Relaxed structures: Ga3V3N8

In Ga3V3N8, every Ga atom was replaced by Al, Sc or In. Each began in the structure of Ga3V3N8, and the atoms and the lattice relaxed within its symmetry.

Al3V3N8 (P-6), held on the lattice of Ga3V3N8, relaxed in PBEsol (VASP):
{"group": "P-6", "cell": {"a": 8.137, "c": 3.136}, "sites": [["Al", "3j", 0.4128, 0.2393, 0], ["N", "1d", "1/3", "2/3", 0.5], ["N", "1e", "2/3", "1/3", 0], ["N", "3j", 0.0377, 0.3268, 0], ["N", "3k", 0.3238, 0.3054, 0.5], ["V", "3k", 0.174, 0.4004, 0.5]]}
